Relaxed structures: Na2SeO4

One point defect at a time was put into Na2SeO4: O vacancy; Na-on-Se antisite; Se interstitial. The perfect cell has 28 atoms. Its lattice was held, and the atoms relaxed.

Na2SeO4 (Fddd), relaxed in PBEsol:
{"group": "Fddd", "origin": 2, "cell": {"a": 6.113, "b": 10.162, "c": 12.608}, "sites": [["Na", "16f", 0.125, 0.3102, 0.125], ["O", "32h", 0.0304, 0.2763, 0.9478], ["Se", "8b", 0.125, 0.125, 0.625]]}

A neutral O vacancy in Na2SeO4 (Fddd), 28-atom cell, relaxed in PBEsol:
27
Lattice="-6.1125 0 0 0 -5.0809 -6.3039 0 -5.0809 6.3039" pbc="T T T"
Se -3.037 -5.073 -6.276
O -5.531 -6.696 -4.16
O -0.491 -3.571 -3.972
Na -1.486 -5.619 -3.158
Na -4.582 -4.392 -3.081
O -3.609 -6.593 -2.324
O -2.505 -3.526 -2.274
O -0.855 -6.173 -0.899
O -4.034 -0.91 -0.929
O -2.063 -9.123 -0.837
O -5.206 -4.045 -0.824
Na -3.011 -6.983 -0.145
Na -0.051 -1.879 -0.149
Na -3.045 -3.209 -0.039
Na -6.033 -8.366 0.096
Se -6.065 -5.157 0.054
O -5.014 -6.13 0.905
O -2.112 -1.061 0.893
O -3.934 -9.143 0.991
O -0.984 -4.32 1.043
O -3.619 -3.612 2.247
Se -1.664 -7.588 2.957
Se -4.567 -2.551 3.108
Na -4.849 -5.687 3.223
Na -1.51 -4.247 3.28
O -0.794 -6.495 3.94
O -5.502 -3.501 4.098

A neutral Na-on-Se antisite in Na2SeO4 (Fddd), 28-atom cell, spin-polarized, relaxed in PBEsol:
{"group": "C222", "cell": {"a": 10.162, "b": 12.608, "c": 6.113}, "sites": [["Na", "2d", 0, 0, 0.5], ["Na", "4e", 0.2005, 0, 0], ["Na", "4f", 0.1642, 0.5, 0.5], ["Na", "8l", 0.0705, 0.2482, 0.7509], ["O", "8l", 0.0959, 0.4257, 0.8439], ["O", "8l", 0.1492, 0.3216, 0.4098], ["O", "8l", 0.1503, 0.1772, 0.1012], ["O", "8l", 0.1542, 0.0778, 0.662], ["Se", "2b", 0, 0.5, 0], ["Se", "4k", 0.25, 0.25, 0.2557]]}

A neutral Se interstitial in Na2SeO4 (Fddd), 28-atom cell, relaxed in PBEsol:
29
Lattice="-6.1125 0 0 0 -5.0809 -6.3039 0 -5.0809 6.3039" pbc="T T T"
O -1.784 -5.456 -5.486
O -0.292 -3.249 -3.913
O -0.192 -7.294 -3.383
Na -4.411 -4.446 -3.33
Na -1.177 -5.376 -3.01
O -3.177 -6.199 -2.705
O -2.48 -3.593 -2.422
Se -5.225 -7.82 -2.2
O -5.429 -4.329 -1.229
O -2.482 -8.867 -1.134
O -3.552 -1.191 -1.109
O -0.917 -6.411 -0.535
Na -3.236 -3.435 -0.358
Na -3.117 -6.855 0
Se -0.049 -5.122 0.03
Na -0.351 -8.765 0.183
Na -0.075 -1.929 0.415
O -4.256 -9.401 0.742
O -1.107 -4.073 0.765
O -4.95 -5.624 1.048
O -4.091 -2.232 1.27
O -2.369 -6.538 2.27
Se -3.261 -2.553 2.686
Na -1.352 -4.541 3.132
Se -1.47 -7.531 3.251
Na -4.678 -6.142 3.274
O -0.698 -6.628 4.381
O -5.645 -4.345 4.379
Se -3.055 -5.024 6.14
